Orthorhombic RuNi2Al3 from first principles

The starting structure is that of NiAl (Pm-3m), with 1/3 of the Ni replaced by Ru in one ordered arrangement.

How was it computed?
Structure relaxed by r2SCAN in the program VASP. Relaxed separately: PBEsol (VASP) and the machine-learned potential PET-OMat-S.

Computing times, on virtual CPUs of a shared Intel Xeon server
Method | k-points | One run
r2SCAN (VASP) | 10×10×13 | not given
r2SCAN (GPAW) | 10×10×13 | 6 min on 8 CPUs
PBEsol (VASP) | 10×10×13 | not given
PET-OMat-S | n/a | under 1 s on 1 CPU
One run is the wall time to compute the 6-atom cell from scratch, at fixed geometry with those k-points, plus any analysis of its bands, orbitals and charges, which differs between methods.

The properties listed below are for a state with no moment on Ni. The density of states is a broadened average over interpolated bands, and can be 20% or more from the value at the Fermi level itself.

Where are the atoms?
{"space_group": "Cmmm (No. 65)", "abc_angstrom": [4.039, 12.149, 3.003], "angles": [90, 90, 90], "sites": [["Al", "4j", 0, 0.1683, 0.5], ["Al", "2c", 0, 0.5, 0.5], ["Ni", "4i", 0, 0.3295, 0], ["Ru", "2a", 0, 0, 0]]}

What does the calculation predict?
Property | Method and value
Formation energy (eV/atom) | r2SCAN gives −0.738, PBEsol gives −0.693, PET-OMat-S gives −0.681
Volume per atom (Å³) | r2SCAN gives 12.28, PBEsol gives 12.26, PET-OMat-S gives 12.56
Bulk modulus (GPa) | PBEsol gives 188, PET-OMat-S gives 171
Density of states at E_F (states/eV per atom) | r2SCAN gives 0.44, PBEsol gives 0.46
Shear modulus (GPa) | PBEsol gives 78, PET-OMat-S gives 80
Debye temperature from elasticity (K) | PBEsol gives 492, PET-OMat-S gives 499
Highest phonon at Γ (cm⁻¹) | PBEsol gives 399, PET-OMat-S gives 382

It has no band gap in r2SCAN, and the states at the Fermi level are mainly Ni d and Ru d.

What is known of its stability?
At 0 K, PBEsol finds no imaginary vibration at the zone centre.